CsSnSb (P3m1)

This crystal was modelled from RbSnSb (P3m1) by replacing Rb by Cs.

We optimised the atoms and lattice with plane-wave r2SCAN in VASP, keeping the symmetry. We then ran the hybrid HSE06 (VASP) on the result. For comparison we relaxed it with PBEsol (Quantum ESPRESSO).

Computing times, on virtual CPUs of a shared Intel Xeon server
Method | k-points | One run
r2SCAN (VASP) | 7×7×4 | not given
PBEsol (Quantum ESPRESSO) | 7×7×4 | 3.2 min on 1 CPU
MS2 (GPAW) | 7×7×4 | not given
TM (VASP) | 7×7×4 | not given
HSE06 (VASP) | 4×4×2 | not given
M06-SX (VASP) | 4×4×2 | not given
One run is the wall time to compute the 3-atom cell from scratch, at fixed geometry with those k-points, plus any analysis of its bands, orbitals and charges, which differs between methods.

Spin-orbit coupling is left out of the gap, though the crystal holds Sb. A mobility here is the drift mobility that phonons alone allow, with no impurities, defects or alloy disorder; a Hall mobility can be 0.6 to 2 times that. It is from the Boltzmann equation at the r2SCAN geometry, with bands fitted to a separate HSE06 run and spin–orbit coupling added. The phonons and couplings are PBEsol's, as the program for them takes no meta-GGA. The phonons are adjusted to match the speeds of sound and zone-centre vibrations of r2SCAN (VASP), and PBEsol's permittivity is lowered by a rule tuned to measured ones. In tests with r2SCAN the mobility was 0.7 to 1.2 times the highest measured one for the purest crystals (Si, Ge, GaAs and InP). Across 33 crystals this ratio was typically 1.3, as it was with PBEsol, and between 0.8 and 5 in four cases out of five. A change of under about 10% can be numerical.

Band gap (eV): r2SCAN gives 0.36, HSE06 gives 0.44, PBEsol gives 0.35
Formation energy (eV/atom): r2SCAN gives −0.432, PBEsol gives −0.357
Volume per atom (Å³): r2SCAN gives 41.81, PBEsol gives 39.73
Electron mobility at 300 K (mean over directions), in cm²/(V s): r2SCAN gives 1025

At 0 K, r2SCAN finds no imaginary vibration at the zone centre.

The crystal is trigonal (P3m1). Its primitive cell in extended XYZ format, in Å:
3
Lattice="4.5278 0 0 -2.2639 3.9212 0 0 0 7.0648" pbc="T T T"
Cs 0 0 0.011
Sn 0 2.614 2.93
Sb 2.264 1.307 4.293